Relaxed structures: Ga11SnP4As4Sb4

A second Sn atom was put on Ga sites at different distances from the first, in Sn-doped Ga3PAsSb. All runs used one cell of 24 atoms, in which the atoms and the lattice relaxed.

Ga11SnP4As4Sb4 (Cm), relaxed in r2SCAN:
{"group": "Cm", "cell": {"a": 11.466, "b": 8.317, "c": 13.563, "beta": 114.98}, "sites": [["As", "2a", 0.1278, 0.5, 0.0044], ["As", "2a", 0.1341, 0, 0.014], ["As", "2a", 0.2849, 0.5, 0.316], ["As", "2a", 0.2872, 0, 0.3198], ["Ga", "2a", 0.0705, 0.5, 0.1619], ["Ga", "2a", 0.0706, 0, 0.1675], ["Ga", "2a", 0.2507, 0.5, 0.4814], ["Ga", "2a", 0.2596, 0, 0.4886], ["Ga", "2a", 0.4157, 0, 0.848], ["Ga", "4b", 0.1052, 0.2493, 0.6827], ["Ga", "4b", 0.2515, 0.2495, 0.0065], ["Ga", "4b", 0.4035, 0.2501, 0.314], ["P", "4b", 0.2934, 0.2296, 0.8479], ["P", "4b", 0.4555, 0.2495, 0.161], ["Sb", "2a", 0.4616, 0.5, 0.6641], ["Sb", "2a", 0.4661, 0, 0.6759], ["Sb", "4b", 0.1237, 0.2483, 0.4936], ["Sn", "2a", 0.4055, 0.5, 0.8469]]}

Ga11SnP4As4Sb4 (Cm), relaxed in PBEsol:
{"group": "Cm", "cell": {"a": 11.423, "b": 8.308, "c": 13.507, "beta": 114.99}, "sites": [["As", "2a", 0.1282, 0.5, 0.0049], ["As", "2a", 0.1348, 0, 0.0146], ["As", "2a", 0.2851, 0.5, 0.3156], ["As", "2a", 0.2872, 0, 0.3192], ["Ga", "2a", 0.0694, 0, 0.1675], ["Ga", "2a", 0.0695, 0.5, 0.1619], ["Ga", "2a", 0.2502, 0.5, 0.481], ["Ga", "2a", 0.2596, 0, 0.4883], ["Ga", "2a", 0.4159, 0, 0.8483], ["Ga", "4b", 0.1055, 0.2498, 0.6831], ["Ga", "4b", 0.2512, 0.2498, 0.0067], ["Ga", "4b", 0.4031, 0.25, 0.3136], ["P", "4b", 0.294, 0.2302, 0.8484], ["P", "4b", 0.4558, 0.2493, 0.1608], ["Sb", "2a", 0.4619, 0.5, 0.6637], ["Sb", "2a", 0.4659, 0, 0.6759], ["Sb", "4b", 0.1235, 0.248, 0.4936], ["Sn", "2a", 0.4059, 0.5, 0.8468]]}

Ga5SnP2As2Sb2 (P1), close pair, relaxed in r2SCAN:
24
Lattice="-5.6505 -4.094 -0.0116 5.6293 -4.0645 0.012 0.0151 -4.0794 12.9251" pbc="T T T"
Ga -0.014 -4.039 0.02
As -1.433 -2.009 0.097
Ga 0.017 -8.175 0.327
As -1.377 -6.115 0.254
P 1.4 -4.061 1.93
Ga 2.707 -6.101 2.101
Ga -2.952 -6.119 2.186
P -4.243 -4.077 2.239
Ga -0.031 -4.073 3.796
Ga -0.053 -8.149 4.148
As -1.423 -6.094 4.122
As 4.219 -6.107 4.051
Sb 1.353 -4.036 5.993
Ga 2.929 -6.087 6.149
Ga -2.704 -6.104 6.243
Sb 1.34 -8.123 6.437
Sb 4.248 -6.169 8.544
Sb -1.592 -6.205 8.718
Ga 0.104 -8.166 8.831
Sn 0.49 -4.253 8.778
P 1.299 -8.225 10.926
Ga -2.913 -6.112 11.046
Sn 2.795 -6.107 11.01
P -4.28 -8.068 11.309

Ga5SnP2As2Sb2 (P1), close pair, relaxed in PBEsol:
24
Lattice="-5.6163 -4.0838 -0.0077 5.5997 -4.0606 0.0104 0.0111 -4.076 12.8839" pbc="T T T"
Ga -0.011 -4.033 0.02
As -1.427 -2.01 0.096
Ga 0.012 -8.161 0.32
As -1.365 -6.1 0.264
P 1.398 -4.054 1.926
Ga 2.688 -6.091 2.093
Ga -2.94 -6.104 2.184
P -4.217 -4.065 2.227
Ga -0.034 -4.069 3.784
As 4.196 -6.1 4.037
Ga -0.047 -8.137 4.134
As -1.414 -6.086 4.116
Sb 1.348 -4.015 5.992
Ga 2.919 -6.071 6.131
Ga -2.674 -6.069 6.237
Sb 1.327 -8.1 6.424
Sb 4.226 -6.18 8.502
Sb -1.589 -6.22 8.695
Ga 0.113 -8.172 8.811
Sn 0.482 -4.265 8.757
P 1.293 -8.216 10.893
Ga -2.902 -6.096 11.011
Sn 2.784 -6.101 10.965
P -4.263 -8.05 11.251

Ga5SnP2As2Sb2 (Cm), middle pair, relaxed in r2SCAN:
{"group": "Cm", "cell": {"a": 11.467, "b": 8.354, "c": 13.78, "beta": 114.42}, "sites": [["As", "2a", 0.1186, 0.5, 0.9809], ["As", "2a", 0.1262, 0, 0.9992], ["As", "2a", 0.4673, 0, 0.6804], ["As", "2a", 0.4822, 0.5, 0.6998], ["Ga", "2a", 0.068, 0, 0.1526], ["Ga", "2a", 0.276, 0, 0.5115], ["Ga", "2a", 0.4028, 0, 0.8317], ["Ga", "2a", 0.4124, 0.5, 0.8473], ["Ga", "4b", 0.0948, 0.2521, 0.6916], ["Ga", "4b", 0.2449, 0.2499, 0.9932], ["Ga", "4b", 0.4212, 0.2485, 0.3128], ["P", "4b", 0.2974, 0.2504, 0.8416], ["P", "4b", 0.444, 0.2695, 0.1493], ["Sb", "2a", 0.2888, 0, 0.3238], ["Sb", "2a", 0.291, 0.5, 0.3217], ["Sb", "4b", 0.1194, 0.232, 0.5056], ["Sn", "2a", 0.0519, 0.5, 0.1428], ["Sn", "2a", 0.2714, 0.5, 0.5203]]}

Ga5SnP2As2Sb2 (Cm), middle pair, relaxed in PBEsol:
{"group": "Cm", "cell": {"a": 11.422, "b": 8.335, "c": 13.722, "beta": 114.42}, "sites": [["As", "2a", 0.1189, 0.5, 0.9806], ["As", "2a", 0.1263, 0, 0.9986], ["As", "2a", 0.4683, 0, 0.6809], ["As", "2a", 0.4819, 0.5, 0.6996], ["Ga", "2a", 0.0681, 0, 0.1522], ["Ga", "2a", 0.2775, 0, 0.5116], ["Ga", "2a", 0.4021, 0, 0.8318], ["Ga", "2a", 0.4113, 0.5, 0.8471], ["Ga", "4b", 0.0948, 0.2518, 0.6919], ["Ga", "4b", 0.2446, 0.2495, 0.9929], ["Ga", "4b", 0.4216, 0.2482, 0.3126], ["P", "4b", 0.2979, 0.2502, 0.8417], ["P", "4b", 0.4439, 0.2694, 0.1488], ["Sb", "2a", 0.2889, 0, 0.3237], ["Sb", "2a", 0.2921, 0.5, 0.323], ["Sb", "4b", 0.1186, 0.2298, 0.5056], ["Sn", "2a", 0.0523, 0.5, 0.1433], ["Sn", "2a", 0.2696, 0.5, 0.5208]]}

Ga5SnP2As2Sb2 (Cm), far pair, relaxed in r2SCAN:
{"group": "Cm", "cell": {"a": 11.491, "b": 8.489, "c": 13.615, "beta": 114.93}, "sites": [["As", "2a", 0.1265, 0.5, 0.994], ["As", "2a", 0.1379, 0, 0.0149], ["As", "2a", 0.2901, 0, 0.3193], ["As", "2a", 0.2925, 0.5, 0.3257], ["Ga", "2a", 0.074, 0, 0.1676], ["Ga", "2a", 0.2505, 0.5, 0.4871], ["Ga", "2a", 0.2608, 0, 0.4874], ["Ga", "2a", 0.411, 0, 0.8426], ["Ga", "4b", 0.1049, 0.2486, 0.6829], ["Ga", "4b", 0.2487, 0.2507, 0.003], ["Ga", "4b", 0.4045, 0.2523, 0.317], ["P", "4b", 0.2949, 0.2301, 0.8469], ["P", "4b", 0.4492, 0.2717, 0.1608], ["Sb", "2a", 0.4638, 0.5, 0.6669], ["Sb", "2a", 0.4676, 0, 0.6736], ["Sb", "4b", 0.126, 0.2465, 0.4947], ["Sn", "2a", 0.0616, 0.5, 0.1606], ["Sn", "2a", 0.4073, 0.5, 0.8496]]}

Ga5SnP2As2Sb2 (Cm), far pair, relaxed in PBEsol:
{"group": "Cm", "cell": {"a": 11.439, "b": 8.462, "c": 13.575, "beta": 114.9}, "sites": [["As", "2a", 0.127, 0.5, 0.994], ["As", "2a", 0.1385, 0, 0.0152], ["As", "2a", 0.2904, 0, 0.319], ["As", "2a", 0.2925, 0.5, 0.3254], ["Ga", "2a", 0.0738, 0, 0.1675], ["Ga", "2a", 0.2495, 0.5, 0.4867], ["Ga", "2a", 0.261, 0, 0.4872], ["Ga", "2a", 0.4109, 0, 0.8427], ["Ga", "4b", 0.1052, 0.2487, 0.6833], ["Ga", "4b", 0.2487, 0.2506, 0.0032], ["Ga", "4b", 0.4043, 0.252, 0.3168], ["P", "4b", 0.2953, 0.2306, 0.8473], ["P", "4b", 0.4495, 0.2711, 0.1607], ["Sb", "2a", 0.4634, 0.5, 0.6665], ["Sb", "2a", 0.4674, 0, 0.6736], ["Sb", "4b", 0.1255, 0.2459, 0.4949], ["Sn", "2a", 0.0612, 0.5, 0.1603], ["Sn", "2a", 0.4074, 0.5, 0.8496]]}
